Relaxed structures: RhIrO4

In RhIrO4, one Rh atom in 4 was replaced by V or Fe. All runs used one cell of 24 atoms, in which the atoms and the lattice relaxed.

RhIrO4 (Cmmm), relaxed in PBEsol (Quantum ESPRESSO):
{"group": "Cmmm", "cell": {"a": 6.31, "b": 6.363, "c": 3.122}, "sites": [["Ir", "2a", 0, 0, 0], ["O", "4g", 0.1946, 0.5, 0], ["O", "4j", 0, 0.1903, 0.5], ["Rh", "2c", 0, 0.5, 0.5]]}

V substituting for Rh in RhIrO4 (Cmmm), 1 in 4, spin-polarized, relaxed in PBEsol (Quantum ESPRESSO):
{"group": "Immm", "cell": {"a": 6.325, "b": 6.358, "c": 12.387}, "sites": [["Ir", "4i", 0, 0, 0.1249], ["Ir", "4i", 0, 0, 0.3753], ["O", "4g", 0, 0.1965, 0], ["O", "4h", 0, 0.1912, 0.5], ["O", "8l", 0, 0.1912, 0.25], ["O", "8m", 0.191, 0.5, 0.1187], ["O", "8m", 0.1956, 0.5, 0.3751], ["Rh", "2b", 0, 0.5, 0.5], ["Rh", "4j", 0, 0.5, 0.2483], ["V", "2d", 0, 0.5, 0]]}

Fe substituting for Rh in RhIrO4 (Cmmm), 1 in 4, spin-polarized, relaxed in PBEsol (Quantum ESPRESSO):
{"group": "Immm", "cell": {"a": 6.271, "b": 6.329, "c": 12.38}, "sites": [["Fe", "2d", 0, 0.5, 0], ["Ir", "4i", 0, 0, 0.1243], ["Ir", "4i", 0, 0, 0.3757], ["O", "4g", 0, 0.1989, 0], ["O", "4h", 0, 0.1914, 0.5], ["O", "8l", 0, 0.191, 0.2495], ["O", "8m", 0.1902, 0.5, 0.1194], ["O", "8m", 0.1943, 0.5, 0.3744], ["Rh", "2b", 0, 0.5, 0.5], ["Rh", "4j", 0, 0.5, 0.2468]]}
